Relaxed structures: Zr2SnPtS8

The Zr and Pt atoms of Zr2SnPtS8 were arranged in different patterns on the sites that they share. All patterns used one cell of 24 atoms with 6 of these sites, and the atoms and the lattice relaxed.

Zr2SnPtS8 (C2/m), C2/m order with 67% unlike pairs, relaxed in PBE:
{"group": "C2/m", "cell": {"a": 12.279, "b": 7.374, "c": 7.342, "beta": 122.9}, "sites": [["Pt", "2d", 0, 0.5, 0.5], ["S", "4i", 0.238, 0.5, 0.7357], ["S", "4i", 0.2401, 0, 0.7302], ["S", "8j", 0.0036, 0.271, 0.7404], ["Sn", "2b", 0, 0.5, 0], ["Zr", "4f", 0.25, 0.25, 0.5]]}

Zr2SnPtS8 (C2/m), C2/m order with 33% unlike pairs, relaxed in PBE:
{"group": "C2/m", "cell": {"a": 12.872, "b": 7.332, "c": 12.474, "beta": 108.38}, "sites": [["Pt", "4f", 0.25, 0.25, 0.5], ["S", "4i", 0.1302, 0.5, 0.8764], ["S", "4i", 0.1325, 0, 0.8737], ["S", "4i", 0.1364, 0.5, 0.3978], ["S", "4i", 0.1439, 0, 0.3942], ["S", "8j", 0.1255, 0.2558, 0.1273], ["S", "8j", 0.1326, 0.2508, 0.6191], ["Sn", "2b", 0, 0.5, 0], ["Sn", "2c", 0, 0, 0.5], ["Zr", "4e", 0.25, 0.25, 0], ["Zr", "4i", 0.2474, 0.5, 0.2587]]}
